Crystal record: PdPtZn10 (C2/m)

This crystal was derived from PdZn5 (Cmmm) by replacing 50% of the Pd by Pt in an ordered pattern.

The geometry is from r2SCAN (our DFT code, 500 eV cutoff) under symmetry constraints. Values from the hybrid HSE06 (our DFT code), the machine-learned potential PET-OMAD-S and BEEF-vdW (VASP) follow a separate relaxation.

Computing times, on virtual CPUs of a shared AMD EPYC server
Method | k-points | One run
r2SCAN (our DFT code) | 6×6×5 | 1.7 min on 1 CPU
BEEF-vdW (VASP) | 6×6×5 | not given
r2SCAN+SOC (our DFT code) | 6×6×5 | 97 s on 2 CPUs
HSE06 (our DFT code) | 6×6×5 | 58 s on 6 CPUs
PET-OMAD-S | n/a | under 1 s on 1 CPU
One run is the wall time to compute the 12-atom cell from scratch, at fixed geometry with those k-points, plus any analysis of its bands, orbitals and charges, which differs between methods.

HSE06 tends to make a metal's bands too wide and its moments too large, so a GGA is often nearer to measurement. BEEF-vdW is a GGA with nonlocal correlation for dispersion forces, fitted with surface chemistry in mind. The density of states is a broadened average over interpolated bands, and can be 20% or more from the value at the Fermi level itself.

Property | Method and value
Formation energy (eV/atom) | r2SCAN gives −0.251, HSE06 gives −0.294, PET-OMAD-S gives −0.259, BEEF-vdW gives −0.212
Volume per atom (Å³) | r2SCAN gives 13.92, HSE06 gives 14.41, PET-OMAD-S gives 13.75, BEEF-vdW gives 14.93
Bulk modulus (GPa) | PET-OMAD-S gives 119
Density of states within 0.4 eV of E_F (states/eV per atom) | r2SCAN gives 0.23, HSE06 gives 0.21, BEEF-vdW gives 0.26

It has no band gap in r2SCAN. It has none in HSE06 either.

At 0 K, r2SCAN finds no imaginary vibration at the zone centre, though HSE06 finds almost no stiffness against one strain.

The crystal is monoclinic (C2/m). Its primitive cell in fractional coordinates:
a, b, c = 5.349, 5.349, 6.151 Å; α, β, γ = 103.03°, 76.97°, 92.34°
Zn 0.5 0 0
Zn 0 0.5 0
Zn 0.1673 0.8327 0.3301
Zn 0.667 0.333 0.3318
Zn 0.333 0.667 0.6682
Zn 0.8327 0.1673 0.6699
Zn 0.3344 0.1656 0.6624
Zn 0.8344 0.6656 0.6624
Zn 0.6656 0.8344 0.3376
Zn 0.1656 0.3344 0.3376
Pt 0 0 0
Pd 0.5 0.5 0